Computed properties of Ge2SSeTe2 (P3m1)

This crystal was derived from Sn2SSeTe2 (P3m1; itself made from SnS2 by substitution) by replacing Sn by Ge.

The geometry is from rVV10 (our DFT code, 420 eV cutoff) under symmetry constraints. Single-point runs followed with the hybrid HSE06 (our DFT code). Values from LDA (GPAW) and BEEF-vdW (VASP) follow a separate relaxation.

Computing times, on virtual CPUs of a shared AMD EPYC server
Method | k-points | One run
rVV10 (our DFT code) | 10×10×3 | 32 s on 1 CPU
LDA (GPAW) | 10×10×3 | not given
BEEF-vdW (VASP) | 10×10×3 | not given
HSE06 (our DFT code) | 8×8×3 | 68 s on 4 CPUs
HISS (our DFT code) | 6×6×2 | 65 s on 2 CPUs
One run is the wall time to compute the 6-atom cell from scratch, at fixed geometry with those k-points, plus any analysis of its bands, orbitals and charges, which differs between methods.

The cell's proportions changed by 33% as it relaxed. The formation energy's elemental references include the S8 molecule. HSE06 tends to make a metal's bands too wide and its moments too large, so a GGA is often nearer to measurement. BEEF-vdW is a GGA with nonlocal correlation for dispersion forces, fitted with surface chemistry in mind. The density of states is a broadened average over interpolated bands, and can be 20% or more from the value at the Fermi level itself. The geometry comes from the rVV10 functional, which tends to make lattice constants too large, by up to about 3%.

Property | Method and value
Formation energy (eV/atom) | rVV10 gives −0.034, LDA gives −0.068, BEEF-vdW gives 0.008
Volume per atom (Å³) | rVV10 gives 26.31, LDA gives 22.74, BEEF-vdW gives 26.89
Density of states at E_F (states/eV per atom) | rVV10 gives 0.74, HSE06 gives 0.59, LDA gives 0.75, BEEF-vdW gives 0.76
Highest phonon at Γ (cm⁻¹) | rVV10 gives 313

It has no band gap in rVV10. It has none in HSE06 either. r2SCAN+rVV10 in our DFT code has no result, as it relaxes the crystal to another structure.

At 0 K, rVV10 finds a vibration that is very soft or unstable.

The crystal is trigonal (P3m1). Its primitive cell in POSCAR format:
Ge2SSeTe2
1.0
-1.8029 -3.1228 0
3.6058 0 0
0 0 14.0172
S Se Ge Te
1 1 2 2
Direct
0.6667 0.3333 0.2501
0 0 0.7502
0.6667 0.3333 0.6435
0 0 0.1547
0.3333 0.6667 0.9783
0.3333 0.6667 0.4732